Relaxed structures: CaMgB8

In CaMgB8, every Ca atom was replaced by Sr or Ba. Each began in the structure of CaMgB8, and the atoms and the lattice relaxed within its symmetry.

BaMgB8 (Pmn21), relaxed in PBE (VASP):
{"group": "Pmn2_1", "cell": {"a": 4.448, "b": 6.472, "c": 7.514}, "sites": [["B", "2a", 0, 0.0717, 0.8026], ["B", "2a", 0, 0.3427, 0.8708], ["B", "2a", 0, 0.5456, 0.6997], ["B", "2a", 0, 0.8625, 0.6381], ["B", "4b", 0.1922, 0.8352, 0.4233], ["B", "4b", 0.1932, 0.3274, 0.1043], ["Ba", "2a", 0, 0.8019, 0.065], ["Mg", "2a", 0, 0.4914, 0.3688]]}

BaMgB8 (Pmn21), held on the lattice of CaMgB8, relaxed in PBE (VASP):
{"group": "Pmn2_1", "cell": {"a": 4.392, "b": 5.415, "c": 7.924}, "sites": [["B", "2a", 0, 0.0449, 0.8089], ["B", "2a", 0, 0.3602, 0.8755], ["B", "2a", 0, 0.5462, 0.6923], ["B", "2a", 0, 0.8655, 0.6277], ["B", "4b", 0.1891, 0.8586, 0.4225], ["B", "4b", 0.1934, 0.3327, 0.087], ["Ba", "2a", 0, 0.805, 0.1083], ["Mg", "2a", 0, 0.3949, 0.3683]]}
